Relaxed structures: Ir3Cu2

Films of Ir3Cu2 were cut with (0001) or (10-11) faces. Each has the bulk's composition, and bare surfaces. Indices refer to the conventional cell of the ordered crystal (R-3m). On the cubic axes of the simpler crystal in which Cu and Ir aren't told apart, (0001) is of the type {111} and (10-11) is of the type {733}. The in-plane lattice was held at the bulk's, and all atoms relaxed.

The (0001) surface of Ir3Cu2 (R-3m), 10.7 Å film, relaxed in r2SCAN:
5
Lattice="2.6867 0 0 -1.3433 2.3267 0 0 0 21.4738" pbc="T T F"
Ir 0 0 6.555
Cu 0 1.551 8.631
Ir 1.343 0.776 10.737
Cu 0 0 12.842
Ir 0 1.551 14.919

The (0001) surface of Ir3Cu2 (R-3m), 10.7 Å film, relaxed in PBEsol:
5
Lattice="2.6752 0 0 -1.3376 2.3168 0 0 0 21.4738" pbc="T T F"
Ir 0 0 6.565
Cu 0 1.545 8.638
Ir 1.338 0.772 10.737
Cu 0 0 12.836
Ir 0 1.545 14.908

The (10-11) surface of Ir3Cu2 (R-3m), 9.2 Å film, relaxed in r2SCAN:
20
Lattice="10.7818 -0.0042 0 -0.3337 2.6658 0 0 0 21.7723" pbc="T T F"
Cu 2.141 0.268 6.777
Ir 6.238 2.135 7.072
Ir -0.047 1.348 7.51
Ir 4.397 0.55 7.808
Cu 8.548 2.424 8.251
Cu 2.224 1.632 8.87
Ir 6.739 0.844 9.298
Ir 0.341 0.043 9.738
Ir 4.41 1.906 10.169
Cu 8.915 1.116 10.645
Cu 2.532 0.317 11.127
Ir 6.703 2.193 11.604
Ir 0.324 1.394 12.035
Ir 4.707 0.589 12.474
Cu 8.889 2.467 12.902
Cu 2.565 1.675 13.521
Ir 7.049 0.882 13.965
Ir 0.712 0.089 14.262
Ir 4.875 1.964 14.701
Cu 9.306 1.165 14.995

The (10-11) surface of Ir3Cu2 (R-3m), 9.2 Å film, relaxed in PBEsol:
20
Lattice="10.748 -0.0026 0 -0.3323 2.6545 0 0 0 21.7723" pbc="T T F"
Cu 2.145 0.269 6.791
Ir 6.238 2.129 7.081
Ir -0.036 1.344 7.522
Ir 4.398 0.55 7.823
Cu 8.527 2.415 8.268
Cu 2.221 1.626 8.879
Ir 6.709 0.84 9.305
Ir 0.34 0.043 9.743
Ir 4.398 1.899 10.173
Cu 8.884 1.112 10.642
Cu 2.527 0.316 11.13
Ir 6.68 2.184 11.6
Ir 0.323 1.388 12.029
Ir 4.702 0.589 12.468
Cu 8.858 2.457 12.893
Cu 2.552 1.667 13.504
Ir 7.013 0.878 13.95
Ir 0.699 0.087 14.25
Ir 4.84 1.954 14.691
Cu 9.266 1.16 14.981
